Relaxed structures: Mg2Cu3P

Films of Mg2Cu3P with (10-10) faces were cut to different thicknesses. Each has the bulk's composition, and bare surfaces. Indices refer to the conventional cell of the ordered crystal (P63/mmc). The in-plane lattice was held at the bulk's, and all atoms relaxed.

The (10-10) surface of Mg2Cu3P (P63/mmc), 4.3 Å film, relaxed in r2SCAN:
12
Lattice="4.9789 0 0 0 7.7332 0 0 0 15.9055" pbc="T T F"
Mg 0 0.409 6.482
Cu 2.489 1.933 6.516
Mg 0 3.458 6.482
Cu 1.19 5.8 7.3
Cu 3.789 5.8 7.3
P 2.489 0 7.953
P 2.489 3.867 7.953
Cu 1.19 1.933 8.606
Cu 3.789 1.933 8.606
Mg 0 4.276 9.424
Cu 2.489 5.8 9.389
Mg 0 7.324 9.424

The (10-10) surface of Mg2Cu3P (P63/mmc), 4.3 Å film, relaxed in PBEsol:
12
Lattice="4.9648 0 0 0 7.6976 0 0 0 15.9055" pbc="T T F"
Mg 0 0.405 6.481
Cu 2.482 1.924 6.516
Mg 0 3.444 6.481
Cu 1.191 5.773 7.302
Cu 3.774 5.773 7.302
P 2.482 0 7.953
P 2.482 3.849 7.953
Cu 1.191 1.924 8.604
Cu 3.774 1.924 8.604
Mg 0 4.254 9.424
Cu 2.482 5.773 9.39
Mg 0 7.293 9.424

The (10-10) surface of Mg2Cu3P (P63/mmc), 8.6 Å film, relaxed in r2SCAN:
24
Lattice="4.9789 0 0 0 7.7332 0 0 0 20.2035" pbc="T T F"
Mg 0 0.434 6.467
Mg 0 3.433 6.467
Cu 2.489 1.933 6.569
Cu 1.193 5.8 7.257
Cu 3.786 5.8 7.257
P 2.489 3.904 7.798
P 2.489 7.696 7.798
Cu 1.241 1.933 8.722
Cu 3.738 1.933 8.722
Mg 0 4.34 9.37
Cu 2.489 5.8 9.406
Mg 0 7.26 9.37
Mg 2.489 0.473 10.834
Cu 0 1.933 10.797
Mg 2.489 3.393 10.834
Cu 1.248 5.8 11.481
Cu 3.731 5.8 11.481
P 0 0.038 12.405
P 0 3.829 12.405
Cu 1.296 1.933 12.947
Cu 3.682 1.933 12.947
Cu 0 5.8 13.634
Mg 2.489 4.3 13.736
Mg 2.489 7.3 13.736

The (10-10) surface of Mg2Cu3P (P63/mmc), 8.6 Å film, relaxed in PBEsol:
24
Lattice="4.9648 0 0 0 7.6976 0 0 0 20.2035" pbc="T T F"
Mg 0 0.431 6.472
Mg 0 3.418 6.472
Cu 2.482 1.924 6.572
Cu 1.194 5.773 7.267
Cu 3.771 5.773 7.267
P 2.482 3.886 7.815
P 2.482 7.66 7.815
Cu 1.238 1.924 8.717
Cu 3.727 1.924 8.717
Mg 0 4.319 9.375
Cu 2.482 5.773 9.411
Mg 0 7.227 9.375
Mg 2.482 0.47 10.828
Cu 0 1.924 10.792
Mg 2.482 3.378 10.828
Cu 1.245 5.773 11.486
Cu 3.72 5.773 11.486
P 0 0.037 12.389
P 0 3.811 12.389
Cu 1.289 1.924 12.937
Cu 3.676 1.924 12.937
Cu 0 5.773 13.631
Mg 2.482 4.28 13.731
Mg 2.482 7.266 13.731

The (10-10) surface of Mg2Cu3P (P63/mmc), 12.9 Å film, relaxed in r2SCAN:
36
Lattice="4.9789 0 0 0 7.7332 0 0 0 24.5014" pbc="T T F"
Mg 0 0.434 6.428
Mg 0 3.432 6.428
Cu 2.489 1.933 6.536
Cu 1.191 5.8 7.26
Cu 3.788 5.8 7.26
P 2.489 3.891 7.809
P 2.489 7.709 7.809
Cu 1.235 1.933 8.694
Cu 3.744 1.933 8.694
Mg 0 4.336 9.336
Mg 0 7.264 9.336
Cu 2.489 5.8 9.401
Mg 2.489 0.483 10.796
Cu 0 1.933 10.802
Mg 2.489 3.384 10.796
Cu 1.256 5.8 11.498
Cu 3.723 5.8 11.498
P 0 0 12.251
P 0 3.867 12.251
Cu 1.256 1.933 13.003
Cu 3.723 1.933 13.003
Mg 2.489 4.349 13.706
Cu 0 5.8 13.7
Mg 2.489 7.25 13.706
Cu 2.489 1.933 15.101
Mg 0 0.47 15.165
Mg 0 3.397 15.165
Cu 1.235 5.8 15.807
Cu 3.744 5.8 15.807
P 2.489 0.024 16.693
P 2.489 3.842 16.693
Cu 1.191 1.933 17.241
Cu 3.788 1.933 17.241
Cu 2.489 5.8 17.965
Mg 0 4.301 18.073
Mg 0 7.299 18.073

The (10-10) surface of Mg2Cu3P (P63/mmc), 12.9 Å film, relaxed in PBEsol:
36
Lattice="4.9648 0 0 0 7.6976 0 0 0 24.5014" pbc="T T F"
Mg 0 0.432 6.438
Mg 0 3.416 6.438
Cu 2.482 1.924 6.546
Cu 1.192 5.773 7.273
Cu 3.773 5.773 7.273
P 2.482 3.873 7.827
P 2.482 7.674 7.827
Cu 1.232 1.924 8.699
Cu 3.732 1.924 8.699
Mg 0 4.315 9.344
Mg 0 7.231 9.344
Cu 2.482 5.773 9.409
Mg 2.482 0.479 10.799
Cu 0 1.924 10.805
Mg 2.482 3.37 10.799
Cu 1.252 5.773 11.505
Cu 3.713 5.773 11.505
P 0 0 12.251
P 0 3.849 12.251
Cu 1.252 1.924 12.996
Cu 3.713 1.924 12.996
Mg 2.482 4.328 13.703
Cu 0 5.773 13.696
Mg 2.482 7.218 13.703
Cu 2.482 1.924 15.092
Mg 0 0.466 15.157
Mg 0 3.382 15.157
Cu 1.232 5.773 15.802
Cu 3.732 5.773 15.802
P 2.482 0.024 16.675
P 2.482 3.825 16.675
Cu 1.192 1.924 17.229
Cu 3.773 1.924 17.229
Cu 2.482 5.773 17.955
Mg 0 4.281 18.064
Mg 0 7.265 18.064
